Relaxed structures from a DFT study of Ga on Zr's site in ZrO2 (Pca21)

They can include metastable forms and reference structures, such as a clean host or a free molecule. Learned potentials proposed many of the starting structures, and made any amorphous part.

A periodic cell (GaO64Zr31, net moment 1 μB), relaxed in HSE06:
96
Lattice="10.5722 0 0 5.2861 -10.1442 0 5.2861 0 -10.1948" pbc="T T T"
Zr 16.013 -8.955 -10.174
Zr 13.365 -6.253 -10.167
Zr 10.731 -3.884 -10.187
Zr 16.002 -3.878 -10.181
Zr 8.073 -1.194 -10.18
Zr 18.617 -6.235 -10.122
Ga 10.932 -9.001 -9.975
O 20.037 -9.945 -9.031
O 14.692 -9.978 -8.922
O 12.026 -5.232 -8.9
O 17.309 -5.226 -8.895
O 9.386 -4.901 -8.909
O 14.668 -4.892 -8.894
O 6.785 -0.161 -8.871
O 12.05 -0.149 -8.915
O 16.606 -7.906 -8.413
O 13.954 -7.28 -8.386
O 8.654 -7.244 -8.358
O 6.024 -2.845 -8.395
O 11.315 -2.848 -8.413
O 8.67 -2.208 -8.393
O 13.954 -2.181 -8.378
O 11.309 -7.931 -8.345
Zr 18.377 -8.94 -7.669
Zr 5.141 -1.156 -7.676
Zr 13.077 -8.938 -7.606
Zr 10.422 -6.261 -7.615
Zr 15.699 -6.256 -7.621
Zr 7.78 -3.863 -7.615
Zr 13.06 -3.86 -7.627
Zr 10.432 -1.186 -7.643
O 9.145 -9.962 -6.406
O 14.439 -9.975 -6.378
O 6.479 -5.231 -6.355
O 14.408 -4.896 -6.355
O 6.497 -0.167 -6.355
O 11.795 -0.173 -6.365
O 11.771 -5.23 -6.345
O 9.121 -4.902 -6.35
O 7.218 -7.934 -5.87
O 9.855 -2.214 -5.866
O 12.506 -7.935 -5.811
O 9.857 -7.275 -5.813
O 15.135 -7.279 -5.842
O 7.206 -2.857 -5.843
O 12.49 -2.853 -5.838
O 4.563 -2.19 -5.849
Zr 10.732 -8.966 -5.086
Zr 16.034 -8.961 -5.109
Zr 8.09 -6.273 -5.083
Zr 13.374 -6.252 -5.075
Zr 5.442 -3.854 -5.099
Zr 10.729 -3.868 -5.061
Zr 8.103 -1.183 -5.094
Zr 13.383 -1.175 -5.098
O 14.664 -9.968 -3.857
O 9.363 -9.98 -3.831
O 6.719 -5.242 -3.808
O 12.022 -5.245 -3.795
O 9.372 -4.92 -3.808
O 14.665 -4.895 -3.818
O 6.722 -0.187 -3.818
O 12.008 -0.173 -3.788
O 6.014 -7.912 -3.345
O 11.279 -7.938 -3.287
O 8.624 -7.288 -3.264
O 13.957 -7.277 -3.267
O 5.999 -2.863 -3.294
O 11.29 -2.871 -3.269
O 3.353 -2.224 -3.308
O 8.661 -2.243 -3.343
Zr 13.047 -8.975 -2.564
Zr 5.144 -6.246 -2.606
Zr 7.701 -8.951 -2.499
Zr 10.391 -6.271 -2.537
Zr 7.767 -3.87 -2.543
Zr 13.041 -3.885 -2.523
Zr 5.098 -1.189 -2.547
Zr 10.391 -1.153 -2.506
O 8.953 -0.005 -1.409
O 9.058 -9.994 -1.268
O 6.441 -5.263 -1.257
O 3.829 -5.02 -1.26
O 9.096 -4.918 -1.258
O 6.392 -0.135 -1.264
O 11.74 -5.248 -1.242
O 1.105 -0.114 -1.194
O 7.192 -2.864 -0.763
O 4.535 -2.245 -0.769
O 7.135 -7.9 -0.704
O 12.593 -7.93 -0.735
O 4.641 -7.539 -0.72
O 9.841 -7.301 -0.743
O 1.921 -2.872 -0.742
O 9.839 -2.247 -0.748
Zr 8.088 -1.185 -0.007

A periodic cell (GaO64Zr31, charge -1), relaxed in HSE06:
96
Lattice="10.5722 0 0 5.2861 -10.1442 0 5.2861 0 -10.1948" pbc="T T T"
Zr 16.002 -8.95 -10.184
Zr 13.366 -6.257 -10.176
Zr 18.699 -6.318 -10.17
Zr 10.732 -3.878 -10.186
Zr 16.029 -3.894 -10.189
Zr 8.049 -1.177 -10.171
Ga 10.846 -8.835 -10.059
O 20.022 -9.912 -9.04
O 14.67 -9.978 -8.918
O 12.037 -5.222 -8.897
O 17.319 -5.248 -8.909
O 9.398 -4.902 -8.899
O 14.675 -4.881 -8.896
O 6.772 -0.167 -8.867
O 12.033 -0.16 -8.916
O 11.313 -7.915 -8.367
O 16.591 -7.931 -8.388
O 13.956 -7.272 -8.385
O 6.03 -2.848 -8.404
O 11.318 -2.848 -8.398
O 8.667 -2.217 -8.392
O 13.956 -2.165 -8.369
O 8.651 -7.25 -8.345
Zr 18.369 -8.952 -7.67
Zr 5.149 -1.137 -7.701
Zr 13.064 -8.945 -7.63
Zr 10.431 -6.254 -7.619
Zr 15.71 -6.254 -7.636
Zr 7.774 -3.888 -7.635
Zr 13.071 -3.859 -7.626
Zr 10.421 -1.186 -7.646
O 9.15 -9.965 -6.413
O 14.434 -9.978 -6.38
O 6.483 -5.241 -6.356
O 11.779 -5.226 -6.352
O 14.42 -4.896 -6.35
O 6.497 -0.169 -6.358
O 11.796 -0.18 -6.365
O 9.125 -4.901 -6.349
O 7.227 -7.944 -5.852
O 9.863 -2.212 -5.863
O 12.506 -7.933 -5.826
O 9.866 -7.273 -5.816
O 15.147 -7.286 -5.846
O 7.215 -2.87 -5.84
O 12.502 -2.86 -5.831
O 4.577 -2.197 -5.848
Zr 10.74 -8.961 -5.089
Zr 16.034 -8.967 -5.105
Zr 8.09 -6.27 -5.077
Zr 13.394 -6.258 -5.075
Zr 5.446 -3.872 -5.079
Zr 10.736 -3.871 -5.065
Zr 8.105 -1.193 -5.092
Zr 13.399 -1.181 -5.103
O 14.674 -9.976 -3.854
O 9.374 -9.985 -3.836
O 6.745 -5.238 -3.808
O 12.027 -5.246 -3.811
O 9.386 -4.921 -3.81
O 14.674 -4.921 -3.795
O 6.732 -0.184 -3.817
O 12.02 -0.184 -3.789
O 6.001 -7.926 -3.327
O 11.27 -7.942 -3.295
O 8.628 -7.286 -3.268
O 13.929 -7.289 -3.281
O 6.003 -2.862 -3.289
O 11.289 -2.874 -3.275
O 3.361 -2.229 -3.313
O 8.661 -2.246 -3.34
Zr 13.037 -8.973 -2.542
Zr 7.704 -8.946 -2.496
Zr 5.12 -6.309 -2.491
Zr 10.402 -6.271 -2.537
Zr 7.769 -3.882 -2.544
Zr 13.049 -3.893 -2.536
Zr 5.097 -1.195 -2.543
Zr 10.399 -1.157 -2.5
O 8.938 -0.018 -1.417
O 9.056 -10 -1.272
O 6.469 -5.241 -1.254
O 11.765 -5.249 -1.266
O 9.116 -4.912 -1.262
O 6.384 -0.156 -1.262
O 3.833 -4.952 -1.247
O 1.076 -0.075 -1.202
O 7.195 -2.861 -0.758
O 1.914 -2.847 -0.763
O 4.541 -2.23 -0.753
O 12.482 -7.951 -0.736
O 7.203 -7.903 -0.721
O 4.569 -7.387 -0.713
O 9.844 -7.284 -0.741
O 9.842 -2.252 -0.74
Zr 8.088 -1.185 -0.006

A periodic cell (GaO64Zr31, charge -2, net moment 1 μB), relaxed in HSE06:
96
Lattice="10.5722 0 0 5.2861 -10.1442 0 5.2861 0 -10.1948" pbc="T T T"
Zr 16.026 -3.898 -10.184
Ga 10.743 -8.724 -10.032
O 14.636 -9.973 -8.931
O 19.856 -9.975 -8.906
O 17.286 -5.257 -8.903
O 12.007 -5.245 -8.915
O 9.359 -4.886 -8.914
O 14.655 -4.906 -8.908
O 6.747 -0.221 -8.868
O 11.964 -0.192 -8.943
O 16.573 -7.95 -8.382
O 8.636 -7.256 -8.361
O 13.936 -7.289 -8.392
O 5.994 -2.872 -8.378
O 11.292 -2.874 -8.393
O 8.654 -2.223 -8.372
O 13.938 -2.232 -8.383
O 11.303 -7.91 -8.289
Zr 13.032 -8.977 -7.652
Zr 18.344 -8.983 -7.685
Zr 10.391 -1.192 -7.672
Zr 5.116 -1.145 -7.692
Zr 15.691 -6.269 -7.645
Zr 10.391 -6.238 -7.626
Zr 7.749 -3.881 -7.646
Zr 13.051 -3.889 -7.642
O 9.139 -9.958 -6.363
O 14.424 -9.982 -6.388
O 6.468 -5.248 -6.359
O 11.761 -5.24 -6.355
O 9.111 -4.896 -6.355
O 14.404 -4.906 -6.363
O 6.48 -0.174 -6.355
O 11.785 -0.183 -6.409
O 9.865 -2.207 -5.851
O 12.512 -7.958 -5.796
O 7.217 -7.945 -5.848
O 9.864 -7.263 -5.812
O 15.14 -7.279 -5.84
O 7.21 -2.872 -5.834
O 12.498 -2.872 -5.831
O 4.569 -2.203 -5.846
Zr 10.732 -8.958 -5.091
Zr 16.032 -8.973 -5.122
Zr 8.085 -6.279 -5.079
Zr 13.382 -6.269 -5.079
Zr 5.44 -3.879 -5.092
Zr 10.729 -3.874 -5.072
Zr 8.103 -1.194 -5.1
Zr 13.386 -1.186 -5.106
O 14.664 -9.969 -3.856
O 12.001 -0.153 -3.883
O 9.369 -9.991 -3.823
O 6.746 -5.231 -3.82
O 12.019 -5.248 -3.814
O 9.382 -4.916 -3.817
O 14.664 -4.915 -3.816
O 6.729 -0.188 -3.82
O 11.273 -7.956 -3.28
O 5.996 -7.937 -3.309
O 8.645 -7.293 -3.288
O 13.925 -7.28 -3.274
O 5.993 -2.866 -3.29
O 11.28 -2.871 -3.273
O 3.351 -2.216 -3.302
O 8.653 -2.244 -3.344
Zr 7.72 -8.986 -2.513
Zr 13.053 -8.984 -2.546
Zr 5.116 -6.286 -2.511
Zr 10.399 -6.276 -2.547
Zr 7.767 -3.879 -2.548
Zr 13.041 -3.881 -2.533
Zr 5.111 -1.185 -2.543
Zr 10.413 -1.156 -2.506
O 1.371 -0.367 -1.386
O 8.992 0 -1.397
O 9.162 -9.93 -1.268
O 11.769 -5.268 -1.272
O 6.479 -5.229 -1.272
O 3.836 -4.866 -1.274
O 9.12 -4.905 -1.273
O 6.439 -0.166 -1.277
O 7.239 -7.912 -0.774
O 7.195 -2.862 -0.753
O 12.511 -7.967 -0.726
O 9.874 -7.253 -0.728
O 4.553 -7.179 -0.713
O 1.943 -2.934 -0.692
O 4.556 -2.197 -0.747
O 9.862 -2.236 -0.731
Zr 10.718 -8.959 -0.01
Zr 8.079 -6.271 -0.002
Zr 13.387 -6.271 -0.001
Zr 5.435 -3.88 -0.006
Zr 2.765 -1.161 -0.021
Zr 8.091 -1.177 -0.001

A periodic cell (GaO64Zr31, charge -3), relaxed in HSE06:
96
Lattice="10.5722 0 0 5.2861 -10.1442 0 5.2861 0 -10.1948" pbc="T T T"
Ga 10.657 -8.822 -10.177
Zr 16.029 -3.897 -10.176
Zr 13.351 -1.194 -10.177
O 14.624 -9.972 -8.934
O 11.989 -5.261 -8.928
O 17.278 -5.268 -8.904
O 9.343 -4.883 -8.93
O 14.655 -4.919 -8.915
O 11.923 -0.206 -8.946
O 19.751 -10.083 -8.819
O 6.777 -0.31 -8.802
O 16.571 -7.964 -8.37
O 8.645 -7.274 -8.377
O 13.945 -7.3 -8.406
O 5.985 -2.902 -8.353
O 11.289 -2.885 -8.386
O 13.945 -2.303 -8.39
O 8.668 -2.243 -8.362
O 11.344 -7.913 -8.096
Zr 18.334 -8.991 -7.687
Zr 15.687 -6.277 -7.656
Zr 7.747 -3.893 -7.655
Zr 5.113 -1.161 -7.673
Zr 10.381 -1.194 -7.68
Zr 13.008 -8.982 -7.643
Zr 10.385 -6.265 -7.631
Zr 13.041 -3.917 -7.647
O 14.431 -9.988 -6.383
O 6.471 -5.252 -6.364
O 11.765 -5.257 -6.352
O 9.115 -4.893 -6.36
O 14.411 -4.91 -6.376
O 11.792 -0.193 -6.416
O 9.144 -9.945 -6.332
O 6.476 -0.184 -6.324
O 7.221 -7.948 -5.847
O 15.144 -7.273 -5.842
O 9.868 -7.249 -5.787
O 7.214 -2.872 -5.832
O 12.501 -2.88 -5.823
O 4.565 -2.203 -5.838
O 9.867 -2.206 -5.843
O 12.547 -7.995 -5.705
Zr 10.734 -8.951 -5.085
Zr 16.033 -8.971 -5.128
Zr 8.089 -6.28 -5.085
Zr 13.384 -6.27 -5.08
Zr 5.444 -3.878 -5.103
Zr 10.73 -3.878 -5.085
Zr 8.101 -1.188 -5.095
Zr 13.384 -1.182 -5.098
O 14.662 -9.956 -3.851
O 11.989 -0.145 -3.904
O 9.369 -9.986 -3.812
O 6.75 -5.213 -3.835
O 12.009 -5.246 -3.815
O 9.377 -4.902 -3.823
O 14.652 -4.897 -3.839
O 6.723 -0.193 -3.804
O 11.268 -7.959 -3.252
O 5.996 -7.921 -3.327
O 8.669 -7.283 -3.318
O 13.917 -7.263 -3.271
O 5.987 -2.86 -3.294
O 11.266 -2.867 -3.274
O 3.346 -2.199 -3.294
O 8.652 -2.24 -3.347
Zr 10.402 -6.265 -2.551
Zr 7.762 -3.872 -2.552
Zr 7.733 -8.973 -2.529
Zr 13.044 -8.976 -2.547
Zr 5.113 -6.255 -2.533
Zr 13.032 -3.86 -2.541
Zr 5.112 -1.173 -2.533
Zr 10.41 -1.155 -2.501
O 1.446 -0.433 -1.441
O 8.936 -0.06 -1.422
O 9.176 -9.9 -1.263
O 11.787 -5.261 -1.282
O 6.487 -5.197 -1.292
O 9.134 -4.885 -1.287
O 3.842 -4.757 -1.296
O 6.424 -0.152 -1.272
O 7.348 -7.833 -0.881
O 4.526 -7.018 -0.779
O 7.19 -2.862 -0.757
O 12.539 -7.977 -0.713
O 9.929 -7.214 -0.717
O 1.94 -2.943 -0.664
O 4.569 -2.163 -0.724
O 9.874 -2.23 -0.718
Zr 10.713 -8.949 -0.009
Zr 8.095 -6.255 -0.015
Zr 13.395 -6.243 -0.026
Zr 5.426 -3.878 -0.016
Zr 2.772 -1.159 -0.017

A periodic cell (GaO64Zr31, charge +1), relaxed in DD-RSH-CAM:
96
Lattice="10.5722 0 0 5.2861 -10.1442 0 5.2861 0 -10.1948" pbc="T T T"
Zr 16.001 -8.934 -10.168
Zr 10.713 -3.878 -10.151
Zr 15.992 -3.827 -10.157
Zr 8.08 -1.196 -10.173
Zr 13.349 -1.179 -10.18
Zr 18.494 -6.202 -10.071
Zr 13.402 -6.137 -10.119
Ga 10.861 -9.202 -9.87
O 20.014 -10.006 -8.97
O 14.704 -9.986 -8.921
O 12.019 -5.212 -8.878
O 9.366 -4.908 -8.894
O 14.659 -4.897 -8.887
O 12.052 -0.111 -8.904
O 17.282 -5.177 -8.849
O 6.791 -0.181 -8.847
O 16.63 -7.836 -8.482
O 8.714 -7.315 -8.499
O 11.336 -7.955 -8.377
O 13.96 -7.291 -8.435
O 6.017 -2.829 -8.389
O 11.31 -2.826 -8.426
O 8.672 -2.22 -8.413
O 13.941 -2.215 -8.384
Zr 18.369 -8.934 -7.654
Zr 13.063 -8.918 -7.591
Zr 10.415 -6.288 -7.629
Zr 15.681 -6.256 -7.589
Zr 7.78 -3.837 -7.576
Zr 13.032 -3.847 -7.584
Zr 5.122 -1.202 -7.606
Zr 10.409 -1.19 -7.622
O 9.092 -9.996 -6.383
O 14.396 -10.001 -6.368
O 11.751 -0.157 -6.356
O 6.435 -5.209 -6.329
O 11.718 -5.222 -6.325
O 9.078 -4.941 -6.341
O 14.361 -4.924 -6.335
O 6.455 -0.142 -6.333
O 17.748 -7.894 -5.955
O 9.811 -7.324 -5.898
O 15.093 -7.316 -5.884
O 9.818 -2.251 -5.881
O 4.523 -2.226 -5.853
O 12.482 -7.909 -5.83
O 7.175 -2.826 -5.847
O 12.452 -2.84 -5.846
Zr 16.008 -8.959 -5.107
Zr 10.722 -8.948 -5.077
Zr 8.075 -6.294 -5.08
Zr 5.429 -3.857 -5.075
Zr 8.091 -1.18 -5.067
Zr 13.363 -1.201 -5.088
Zr 13.364 -6.262 -5.036
Zr 10.711 -3.871 -5.036
O 9.364 -9.995 -3.821
O 14.683 -9.986 -3.84
O 6.743 -5.226 -3.793
O 12.046 -5.229 -3.766
O 9.383 -4.942 -3.792
O 14.691 -4.907 -3.795
O 6.729 -0.163 -3.802
O 12.018 -0.177 -3.79
O 6.093 -7.883 -3.452
O 11.309 -7.895 -3.327
O 8.678 -7.342 -3.347
O 14.032 -7.317 -3.268
O 11.304 -2.857 -3.261
O 6.018 -2.835 -3.314
O 3.361 -2.247 -3.316
O 8.68 -2.235 -3.332
Zr 7.746 -9.001 -2.587
Zr 5.224 -6.24 -2.621
Zr 13.047 -8.962 -2.545
Zr 10.384 -6.277 -2.528
Zr 13.046 -3.889 -2.499
Zr 7.758 -3.84 -2.52
Zr 5.103 -1.198 -2.533
Zr 10.388 -1.151 -2.484
O 14.25 -10.102 -1.359
O 9.042 -9.997 -1.269
O 6.449 -5.169 -1.256
O 6.374 -0.119 -1.25
O 3.811 -5.187 -1.241
O 11.688 -5.225 -1.21
O 9.095 -4.878 -1.236
O 1.137 -0.09 -1.17
O 7.025 -7.711 -0.918
O 12.554 -7.884 -0.779
O 5.59 -7.663 -0.828
O 9.722 -7.329 -0.79
O 7.172 -2.817 -0.772
O 4.503 -2.29 -0.805
O 1.916 -2.874 -0.736
O 9.831 -2.215 -0.744

A periodic cell (GaO64Zr31, net moment 1 μB), relaxed in DD-RSH-CAM:
96
Lattice="10.5722 0 0 5.2861 -10.1442 0 5.2861 0 -10.1948" pbc="T T T"
Zr 16.014 -8.946 -10.158
Zr 13.363 -6.271 -10.152
Zr 10.733 -3.877 -10.169
Zr 15.999 -3.869 -10.164
Zr 8.072 -1.201 -10.166
Zr 13.378 -1.189 -10.187
Zr 18.601 -6.241 -10.106
Ga 10.956 -9.007 -9.962
O 20.068 -9.966 -9.031
O 14.724 -10 -8.917
O 12.053 -5.213 -8.891
O 17.328 -5.204 -8.884
O 9.411 -4.923 -8.907
O 14.692 -4.911 -8.887
O 6.812 -0.14 -8.865
O 12.079 -0.128 -8.907
O 11.324 -7.907 -8.375
O 16.623 -7.88 -8.433
O 8.665 -7.258 -8.37
O 13.975 -7.3 -8.403
O 6.043 -2.82 -8.42
O 11.333 -2.827 -8.431
O 8.688 -2.232 -8.415
O 13.973 -2.207 -8.405
Zr 5.142 -1.157 -7.67
Zr 13.078 -8.93 -7.593
Zr 18.376 -8.929 -7.649
Zr 10.426 -6.269 -7.603
Zr 15.701 -6.258 -7.605
Zr 7.782 -3.856 -7.601
Zr 13.066 -3.855 -7.613
Zr 10.435 -1.194 -7.626
O 9.118 -9.981 -6.403
O 14.413 -9.992 -6.373
O 11.768 -0.155 -6.352
O 6.472 -0.145 -6.352
O 6.452 -5.208 -6.346
O 11.746 -5.211 -6.336
O 9.095 -4.922 -6.346
O 14.381 -4.917 -6.349
O 7.198 -7.911 -5.885
O 15.119 -7.302 -5.859
O 7.19 -2.835 -5.864
O 12.474 -2.83 -5.861
O 4.546 -2.21 -5.875
O 9.837 -2.238 -5.887
O 12.492 -7.913 -5.834
O 9.839 -7.298 -5.838
Zr 10.727 -8.962 -5.076
Zr 16.029 -8.957 -5.088
Zr 8.089 -6.279 -5.068
Zr 13.369 -6.255 -5.061
Zr 5.436 -3.842 -5.089
Zr 8.1 -1.188 -5.082
Zr 13.38 -1.18 -5.084
Zr 10.728 -3.862 -5.047
O 14.683 -9.988 -3.852
O 9.39 -10.004 -3.832
O 6.741 -5.227 -3.798
O 12.046 -5.226 -3.787
O 9.394 -4.937 -3.803
O 14.688 -4.912 -3.817
O 6.742 -0.172 -3.816
O 12.032 -0.152 -3.775
O 6.024 -7.893 -3.352
O 8.672 -2.263 -3.363
O 11.293 -7.916 -3.313
O 8.64 -7.31 -3.287
O 13.973 -7.297 -3.281
O 6.013 -2.844 -3.316
O 11.302 -2.849 -3.291
O 3.367 -2.246 -3.331
Zr 13.036 -8.972 -2.555
Zr 5.15 -6.236 -2.607
Zr 7.703 -8.938 -2.473
Zr 10.392 -6.277 -2.523
Zr 7.769 -3.864 -2.528
Zr 13.04 -3.876 -2.511
Zr 5.097 -1.197 -2.535
Zr 10.392 -1.156 -2.493
O 8.926 -0.023 -1.415
O 9.035 -10.023 -1.268
O 3.799 -5.045 -1.261
O 9.067 -4.94 -1.252
O 6.366 -0.118 -1.26
O 6.411 -5.251 -1.244
O 11.713 -5.226 -1.235
O 1.075 -0.097 -1.185
O 12.58 -7.912 -0.759
O 9.839 -7.319 -0.763
O 1.905 -2.85 -0.764
O 7.179 -2.844 -0.783
O 4.518 -2.274 -0.791
O 9.822 -2.269 -0.774
O 7.155 -7.897 -0.712
O 4.631 -7.542 -0.707

A periodic cell (GaO64Zr31, charge -1), relaxed in DD-RSH-CAM:
96
Lattice="10.5722 0 0 5.2861 -10.1442 0 5.2861 0 -10.1948" pbc="T T T"
Zr 16 -8.941 -10.168
Zr 13.363 -6.263 -10.162
Zr 18.696 -6.325 -10.152
Zr 10.73 -3.873 -10.17
Zr 16.027 -3.886 -10.174
Zr 8.049 -1.188 -10.154
Zr 13.373 -1.193 -10.185
Ga 10.845 -8.836 -10.055
O 20.046 -9.931 -9.037
O 14.696 -9.999 -8.912
O 12.065 -5.201 -8.89
O 17.345 -5.227 -8.902
O 9.426 -4.922 -8.891
O 14.701 -4.902 -8.888
O 6.796 -0.153 -8.858
O 12.059 -0.139 -8.91
O 11.328 -7.897 -8.398
O 16.606 -7.907 -8.41
O 8.663 -7.268 -8.359
O 13.973 -7.296 -8.408
O 6.047 -2.823 -8.427
O 11.335 -2.826 -8.419
O 8.686 -2.24 -8.413
O 13.974 -2.189 -8.391
Zr 18.369 -8.943 -7.651
Zr 5.15 -1.139 -7.691
Zr 13.064 -8.938 -7.616
Zr 10.435 -6.264 -7.606
Zr 15.712 -6.259 -7.62
Zr 7.778 -3.882 -7.619
Zr 13.075 -3.853 -7.61
Zr 10.425 -1.192 -7.629
O 9.125 -9.985 -6.409
O 14.407 -9.998 -6.374
O 11.77 -0.16 -6.355
O 6.471 -0.147 -6.353
O 6.458 -5.22 -6.349
O 11.753 -5.206 -6.346
O 9.1 -4.922 -6.343
O 14.395 -4.916 -6.342
O 7.209 -7.921 -5.87
O 15.131 -7.308 -5.866
O 7.201 -2.848 -5.86
O 12.488 -2.836 -5.853
O 4.563 -2.218 -5.872
O 9.848 -2.235 -5.882
O 12.489 -7.907 -5.85
O 9.85 -7.297 -5.838
Zr 10.738 -8.956 -5.076
Zr 16.029 -8.961 -5.088
Zr 8.089 -6.275 -5.062
Zr 13.392 -6.263 -5.059
Zr 5.442 -3.866 -5.065
Zr 10.734 -3.864 -5.051
Zr 8.103 -1.199 -5.077
Zr 13.399 -1.187 -5.088
O 9.403 -10.01 -3.834
O 14.7 -9.999 -3.849
O 6.774 -5.215 -3.803
O 12.054 -5.225 -3.805
O 9.412 -4.94 -3.803
O 14.701 -4.943 -3.786
O 6.757 -0.163 -3.812
O 12.045 -0.164 -3.781
O 8.676 -2.268 -3.359
O 6.015 -7.904 -3.341
O 11.287 -7.917 -3.317
O 8.644 -7.309 -3.291
O 13.945 -7.312 -3.3
O 11.305 -2.851 -3.296
O 6.019 -2.839 -3.31
O 3.378 -2.252 -3.335
Zr 13.035 -8.966 -2.528
Zr 7.705 -8.939 -2.481
Zr 5.119 -6.318 -2.469
Zr 10.404 -6.276 -2.521
Zr 7.771 -3.875 -2.529
Zr 13.051 -3.885 -2.521
Zr 5.1 -1.202 -2.528
Zr 10.402 -1.161 -2.485
O 8.909 -0.048 -1.425
O 9.026 -10.023 -1.266
O 11.737 -5.225 -1.261
O 9.089 -4.933 -1.255
O 6.357 -0.133 -1.256
O 6.444 -5.222 -1.245
O 3.805 -4.972 -1.24
O 1.05 -0.053 -1.196
O 12.467 -7.927 -0.758
O 9.828 -7.306 -0.761
O 1.897 -2.825 -0.782
O 7.179 -2.84 -0.776
O 4.528 -2.255 -0.775
O 9.828 -2.273 -0.762
O 7.186 -7.877 -0.746
O 4.554 -7.406 -0.727

A periodic cell (GaO64Zr31, charge -2, net moment 1 μB), relaxed in DD-RSH-CAM:
96
Lattice="10.5722 0 0 5.2861 -10.1442 0 5.2861 0 -10.1948" pbc="T T T"
Zr 15.996 -8.958 -10.192
Zr 13.367 -6.275 -10.183
Zr 18.667 -6.275 -10.18
Zr 10.714 -3.871 -10.189
Zr 16.024 -3.893 -10.165
Zr 13.37 -1.185 -10.18
Ga 10.738 -8.688 -10.011
O 14.653 -9.99 -8.921
O 19.866 -9.992 -8.89
O 12.029 -5.225 -8.911
O 17.312 -5.238 -8.895
O 9.383 -4.904 -8.907
O 14.677 -4.933 -8.9
O 11.98 -0.178 -8.938
O 6.766 -0.216 -8.849
O 16.589 -7.931 -8.405
O 8.652 -7.279 -8.384
O 13.948 -7.315 -8.414
O 6.004 -2.859 -8.392
O 11.307 -2.852 -8.418
O 13.954 -2.259 -8.409
O 8.668 -2.248 -8.397
O 11.317 -7.887 -8.32
Zr 18.346 -8.982 -7.676
Zr 10.391 -1.198 -7.664
Zr 5.12 -1.15 -7.68
Zr 13.034 -8.977 -7.639
Zr 15.696 -6.281 -7.631
Zr 10.387 -6.241 -7.612
Zr 7.751 -3.872 -7.633
Zr 13.052 -3.884 -7.63
O 14.396 -10.003 -6.381
O 6.438 -5.228 -6.354
O 14.375 -4.927 -6.356
O 11.758 -0.164 -6.409
O 9.114 -9.976 -6.349
O 11.732 -5.218 -6.348
O 9.084 -4.917 -6.35
O 6.45 -0.151 -6.345
O 7.204 -7.923 -5.87
O 15.125 -7.301 -5.86
O 12.485 -2.852 -5.85
O 7.195 -2.849 -5.857
O 4.557 -2.225 -5.868
O 9.85 -2.228 -5.874
O 12.499 -7.936 -5.821
O 9.852 -7.283 -5.837
Zr 10.728 -8.953 -5.077
Zr 16.034 -8.968 -5.109
Zr 8.084 -6.288 -5.068
Zr 13.382 -6.278 -5.062
Zr 5.44 -3.875 -5.079
Zr 10.725 -3.864 -5.058
Zr 8.1 -1.201 -5.083
Zr 13.387 -1.19 -5.091
O 14.696 -9.993 -3.851
O 12.035 -0.123 -3.887
O 9.397 -10.01 -3.811
O 6.776 -5.211 -3.816
O 12.046 -5.227 -3.804
O 9.411 -4.938 -3.81
O 14.695 -4.936 -3.809
O 6.758 -0.169 -3.813
O 8.672 -2.269 -3.367
O 6.01 -7.914 -3.329
O 11.292 -7.932 -3.299
O 8.665 -7.319 -3.317
O 13.939 -7.303 -3.292
O 6.007 -2.845 -3.312
O 11.295 -2.848 -3.292
O 3.365 -2.235 -3.318
Zr 7.723 -8.979 -2.501
Zr 13.051 -8.98 -2.529
Zr 5.12 -6.294 -2.499
Zr 10.401 -6.281 -2.53
Zr 7.77 -3.874 -2.536
Zr 13.046 -3.874 -2.512
Zr 5.122 -1.188 -2.528
Zr 10.414 -1.162 -2.483
O 1.364 -0.363 -1.388
O 8.965 -0.027 -1.397
O 9.142 -9.937 -1.256
O 11.747 -5.255 -1.263
O 6.451 -5.204 -1.267
O 3.813 -4.88 -1.265
O 9.092 -4.922 -1.267
O 6.412 -0.144 -1.271
O 7.218 -7.882 -0.804
O 7.179 -2.837 -0.776
O 4.536 -2.21 -0.767
O 12.499 -7.947 -0.746
O 9.863 -7.272 -0.748
O 4.542 -7.191 -0.722
O 1.931 -2.922 -0.703
O 9.851 -2.258 -0.748
Zr 2.757 -1.159 -0.011
